Orthorhombic KLiPdBr4 from first principles

KLiPdBr4 was built from K2PdBr4 (P4/mmm) by replacing 50% of the K by Cs in an ordered pattern, then replacing Cs by Li.

How was it computed?
Our DFT code relaxed the cell in PBE, with our DFT code's soft PAW datasets, plane waves to 420 eV, Gaussian smearing of 0.02 eV. That geometry also served for the hybrid HSE06@PBE (GPAW). A copy was also relaxed with the machine-learned potential PET-MAD-S 1.6.

Computing times, on virtual CPUs of a shared Intel Xeon (Granite Rapids) server
Method | k-points | One run
PBE (our DFT code) | 5×3×3 | 41 s on 1 CPU
r2SCAN (VASP) | 5×3×3 | not given
HSE06@PBE (GPAW) | 3×2×2 | not given
PET-MAD-S 1.6 | n/a | under 1 s on 1 CPU
One run is the wall time to compute the 7-atom cell from scratch, at fixed geometry with those k-points, plus any analysis of its bands, orbitals and charges, which differs between methods.

A machine-learned potential finds that this structure, once disturbed, distorts and gains at least 68 meV per atom. The formation energy's elemental references include the Br2 molecule.

Where are the atoms?
The crystal is orthorhombic (Pmmm). Its primitive cell in POSCAR format:
KLiPdBr4
1.0
4.0256 0 0
0 7.5621 0
0 0 7.1482
Li K Br Pd
1 1 4 1
Direct
0.5 0 0.5
0.5 0.5 0
0 0.2235 0.7494
0 0.7765 0.2506
0 0.2235 0.2506
0 0.7765 0.7494
0 0 0

What does the calculation predict?
Property | Method and value
Band gap (eV) | PBE gives 0.92, HSE06@PBE gives 2.24
Formation energy (eV/atom) | PBE gives −1.113, PET-MAD-S 1.6 gives −1.294
Volume per atom (Å³) | PBE gives 31.09, PET-MAD-S 1.6 gives 29.67
Harmonic-mean electron mass (m_e) | PBE gives 0.714

In PBE the gap is nearly direct; the valence edge is mainly Br p and Pd d; the conduction edge is mainly Br p and Pd d. Local-orbital LDA in the program SIESTA disagrees on the volume per atom, giving 26.85 Å³.

What is known of its stability?
At 0 K, PBE finds it unstable, with imaginary vibration at the zone centre (down to 147i cm⁻¹).